Relaxed structures: Ir3Te5Se

In Ir3Te5Se, every Ir atom was replaced by Nb, Ru or Ta. Each began in the structure of Ir3Te5Se, and the atoms and the lattice relaxed within its symmetry.

Nb3Te5Se (Cm), relaxed in PBE (VASP):
{"group": "Cm", "cell": {"a": 19.799, "b": 3.621, "c": 6.345, "beta": 91.74}, "sites": [["Nb", "2a", 0.0051, 0, 0.5129], ["Nb", "2a", 0.1794, 0.5, 0.9752], ["Nb", "2a", 0.3168, 0, 0.0049], ["Se", "2a", 0.1161, 0, 0.7377], ["Te", "2a", 0.0533, 0.5, 0.2128], ["Te", "2a", 0.2141, 0, 0.289], ["Te", "2a", 0.2824, 0.5, 0.6929], ["Te", "2a", 0.3844, 0.5, 0.2769], ["Te", "2a", 0.4483, 0, 0.7979]]}

Nb3Te5Se (Cm), relaxed in r2SCAN (VASP):
{"group": "Cm", "cell": {"a": 19.843, "b": 3.668, "c": 6.321, "beta": 91.8}, "sites": [["Nb", "2a", 0.005, 0, 0.5129], ["Nb", "2a", 0.1791, 0.5, 0.9751], ["Nb", "2a", 0.3172, 0, 0.0044], ["Se", "2a", 0.116, 0, 0.7397], ["Te", "2a", 0.0533, 0.5, 0.2173], ["Te", "2a", 0.2144, 0, 0.2855], ["Te", "2a", 0.2824, 0.5, 0.6958], ["Te", "2a", 0.3843, 0.5, 0.2753], ["Te", "2a", 0.4485, 0, 0.7941]]}

Ru3Te5Se (Cm), relaxed in r2SCAN (VASP):
{"group": "Cm", "cell": {"a": 19.578, "b": 4.022, "c": 5.334, "beta": 95.76}, "sites": [["Ru", "2a", 0.0027, 0, 0.4942], ["Ru", "2a", 0.1587, 0.5, 0.0652], ["Ru", "2a", 0.3393, 0, 0.9395], ["Se", "2a", 0.1212, 0, 0.3331], ["Te", "2a", 0.0431, 0.5, 0.7926], ["Te", "2a", 0.2014, 0, 0.804], ["Te", "2a", 0.2948, 0.5, 0.2003], ["Te", "2a", 0.3801, 0.5, 0.6715], ["Te", "2a", 0.4588, 0, 0.1996]]}

Ta3Te5Se (Cm), relaxed in r2SCAN (VASP):
{"group": "Cm", "cell": {"a": 19.707, "b": 3.672, "c": 6.369, "beta": 92.0}, "sites": [["Se", "2a", 0.1151, 0, 0.7514], ["Ta", "2a", 0.0054, 0, 0.5143], ["Ta", "2a", 0.1802, 0.5, 0.9762], ["Ta", "2a", 0.3162, 0, 0.0026], ["Te", "2a", 0.0551, 0.5, 0.233], ["Te", "2a", 0.215, 0, 0.2842], ["Te", "2a", 0.2815, 0.5, 0.6957], ["Te", "2a", 0.385, 0.5, 0.2638], ["Te", "2a", 0.4465, 0, 0.779]]}

Ta3Te5Se (Cm), held on the lattice of Ir3Te5Se, relaxed in PBE (VASP):
{"group": "Cm", "cell": {"a": 19.907, "b": 4.02, "c": 5.361, "beta": 91.38}, "sites": [["Se", "2a", 0.1164, 0, 0.7485], ["Ta", "2a", 0.0056, 0, 0.5153], ["Ta", "2a", 0.1803, 0.5, 0.9827], ["Ta", "2a", 0.3152, 0, 0.0002], ["Te", "2a", 0.0548, 0.5, 0.2189], ["Te", "2a", 0.2092, 0, 0.3085], ["Te", "2a", 0.2877, 0.5, 0.68], ["Te", "2a", 0.3861, 0.5, 0.2614], ["Te", "2a", 0.4446, 0, 0.7844]]}

Ta3Te5Se (Cm), held on the lattice of Ir3Te5Se, relaxed in r2SCAN (VASP):
{"group": "Cm", "cell": {"a": 19.807, "b": 3.987, "c": 5.346, "beta": 91.39}, "sites": [["Se", "2a", 0.1165, 0, 0.7457], ["Ta", "2a", 0.0054, 0, 0.5148], ["Ta", "2a", 0.1795, 0.5, 0.9826], ["Ta", "2a", 0.3159, 0, 0.9996], ["Te", "2a", 0.0546, 0.5, 0.2191], ["Te", "2a", 0.2102, 0, 0.3054], ["Te", "2a", 0.2869, 0.5, 0.6825], ["Te", "2a", 0.3856, 0.5, 0.2647], ["Te", "2a", 0.4453, 0, 0.7856]]}
